AlB6As7 (R3)

AlB6As7 was built from AlB6N7 (R3; itself made from BN by substitution) by replacing N by As.

HSE06: hybrid DFT (VASP), gave the structure
r2SCAN: meta-GGA DFT (VASP), relaxed for itself
PET-OMat-S: machine-learned potential, relaxed for itself
SCAN: meta-GGA DFT (VASP), at the HSE06 geometry

Computing times, on virtual CPUs of a shared Intel Xeon server
Method | k-points | One run
HSE06 (VASP) | 3×3×3 | 6.4 min on 2 CPUs
r2SCAN (VASP) | 4×4×4 | 2.4 min on 1 CPU
SCAN (VASP) | 4×4×4 | 3.3 min on 1 CPU
TASK (VASP) | 4×4×4 | 1.8 min on 1 CPU
r2SCANh (VASP) | 2×2×2 | 2 min on 1 CPU
HSE06+BSE (VASP) | 5×5×5 | 18 min on 16 CPUs
PET-OMat-S | n/a | under 1 s on 1 CPU
One run is the wall time to compute the 14-atom cell from scratch, at fixed geometry with those k-points, plus any analysis of its bands, orbitals and charges, which differs between methods. Semilocal runs correct the energies, forces and stresses of HSE06 (VASP) for a coarse k-mesh, and a single run's time leaves them out. The time of a method with +BSE in its name includes its semilocal bands and screening, but not the run whose gap it borrows.

The cell's proportions changed by 55% as it relaxed. The HSE06 k-mesh is coarse, which can put its gap about 0.05 eV off.

The crystal is trigonal, R3 (No. 146, hexagonal axes), with a = 9.169 Å, c = 8.509 Å. Its sites are B 9b (0.4288, 0.2888, 0.034), 9b (0.1416, 0.4306, 0.049); As 3a (0, 0, 0.320), 9b (0.4031, 0.2778, 0.278), 9b (0.1395, 0.4276, 0.294); Al 3a (0, 0, 0.041). Al has 4 As at 2.36 to 2.37 Å; B has 4 As at 2.06 to 2.11 Å.

Band gap (eV): HSE06 gives 1.83, r2SCAN gives 1.40, SCAN gives 1.41
Formation energy (eV/atom): HSE06 gives −0.098, r2SCAN gives −0.081, PET-OMat-S gives 0.018
Volume per atom (Å³): HSE06 gives 14.75, r2SCAN gives 14.90, PET-OMat-S gives 15.21
Bulk modulus (GPa): PET-OMat-S gives 114
Harmonic-mean electron mass (m_e): r2SCAN gives 0.313
Harmonic-mean hole mass (m_e): r2SCAN gives 0.23

In HSE06 the gap is indirect; the valence edge is mainly As p and B p. Excitons were added by the Bethe-Salpeter equation (HSE06+BSE, in VASP), on r2SCAN bands moved rigidly to the gap of HSE06. The equation's k-mesh and limited bands can put its refractive index 5% off, or 10% near the absorption edge. HSE06's gap is often 1 to 3 eV too narrow in a wide-gap crystal, and about 1 eV in a thin film, which puts the excitons too low by as much, and an index up to 15% too high. In HSE06+BSE, the mean refractive index at 589 nm is 3.44.

At 0 K, PET-OMat-S finds no imaginary vibration at the zone centre.